Crystal record: TiTaWN3 (P3m1)

This crystal was derived from TiNbWN3 (P3m1; itself made from WN by substitution) by replacing Nb by Ta.

Structure relaxed by PBEsol in a DFT program. Relaxed separately: the machine-learned potential MACE-MPA-0.

Computing times, on virtual CPUs of a shared Intel Xeon (Granite Rapids) server
Method | k-points | One run
PBEsol | 16×16×5 | 60 s on 1 CPU
r2SCAN | 16×16×5 | 2.1 min on 2 CPUs
MACE-MPA-0 | n/a | under 1 s on 1 CPU
One run is the wall time to compute the 6-atom cell from scratch, at fixed geometry with those k-points, plus any analysis of its bands, orbitals and charges, which differs between methods.

The plasma energy is the unscreened one, from the bands' slopes on the Fermi surface, which was sampled on a fine grid of its own, and not on the k-mesh. It is not the plasmon's energy, which is shifted by transitions between bands. Among metals that have been measured, Drude fits to optical data mostly come within 10% of such values for simple and noble metals. They are up to about 40% lower for transition metals and their compounds, and lower still for strongly correlated ones. The mean over directions is a root mean square, and can be far from the value in any one direction: here the values in the basal plane and along c differ by a factor of up to 2.3. Spin-orbit coupling can matter with Ta and W: in tests on metals with 5d elements, it lowered the plasma energy by 5% typically and 17% at most. The product ρλ of resistivity and mean free path follows from the Fermi surface alone, which was sampled on a fine grid of its own, and not on the k-mesh. It assumes one mean free path λ for all electrons, and gives neither ρ nor λ by itself. The smaller it is, the less resistivity a thin film's or wire's surfaces add. As a guide to real films it is rough: among metals that have been measured, fits to resistivity against thickness match it for some, and are larger for most, at times tenfold. The mean over directions is a harmonic one, and can be far from the value in any one direction: here the values in the basal plane and along c differ by a factor of up to 7.9. Spin-orbit coupling can matter with Ta and W: in tests on W and Pt, it raised ρλ by 10 to 25%.

{"space_group": "P3m1 (No. 156)", "abc_angstrom": [2.876, 2.876, 8.423], "angles": [90, 90, 120], "sites": [["N", "1a", 0, 0, 0.9963], ["N", "1a", 0, 0, 0.331], ["N", "1a", 0, 0, 0.6731], ["Ti", "1b", 0.3333, 0.6667, 0.1663], ["Ta", "1b", 0.3333, 0.6667, 0.4962], ["W", "1b", 0.3333, 0.6667, 0.8371]]}

At 0 K, PBEsol finds no imaginary vibration in a supercell of 108 atoms.

Property | Method and value
Formation energy (eV/atom) | PBEsol gives −1.192, MACE-MPA-0 gives −0.959
Volume per atom (Å³) | PBEsol gives 10.05, MACE-MPA-0 gives 10.13
Drude plasma energy (mean over directions), in eV | PBEsol gives 2.18
Resistivity times mean free path, ρλ (mean over directions), in 10⁻¹⁶ Ω m² | PBEsol gives 29.6

It has no band gap in PBEsol, and the states at the Fermi level are mainly Ti d and W d.